V2TaTiC4 (C2/m)

V2TaTiC4 was derived from V2TaMoC4 (C2/m; itself made from HfTaC2 by substitution) by replacing Mo by Ti.

We optimised the atoms and lattice with plane-wave PBEsol in VASP, keeping the symmetry. For comparison we relaxed it with the machine-learned potential PET-OMat-S.

Computing times, on virtual CPUs of a shared Intel Xeon (Granite Rapids) server
Method | k-points | One run
PBEsol (VASP) | 12×12×7 | not given
r2SCAN (our DFT code) | 12×12×7 | 3.2 min on 1 CPU
PET-OMat-S | n/a | under 1 s on 1 CPU
One run is the wall time to compute the 8-atom cell from scratch, at fixed geometry with those k-points, plus any analysis of its bands, orbitals and charges, which differs between methods.

The density of states is a broadened average over interpolated bands, and can be 20% or more from the value at the Fermi level itself. The formation energy's elemental references include diamond-cubic C.

Method | Formation energy (eV/atom) | Volume per atom (Å³) | Bulk modulus (GPa) | Density of states at E_F (states/eV per atom)
PBEsol | −0.665 | 9.61 | n/a | 0.44
PET-OMat-S | −0.618 | 9.88 | 278 | n/a

It has no band gap in PBEsol, and the states at the Fermi level are mainly V d.

At 0 K, PET-OMat-S finds no imaginary vibration in a supercell of 64 atoms.

The crystal is monoclinic (C2/m). Its primitive cell in JSON:
{"lattice_angstrom": [[4.9775, -1.505, -0.0065], [4.9775, 1.505, -0.0065], [-0.9045, 0.0, 5.1312]], "species": ["C", "C", "C", "C", "V", "V", "Ti", "Ta"], "fractional": [[0.8699, 0.8699, 0.1194], [0.1301, 0.1301, 0.8806], [0.3685, 0.3685, 0.6271], [0.6315, 0.6315, 0.3729], [0.7517, 0.7517, 0.7549], [0.2483, 0.2483, 0.2451], [0.5, 0.5, 0.0], [0.0, 0.0, 0.5]]}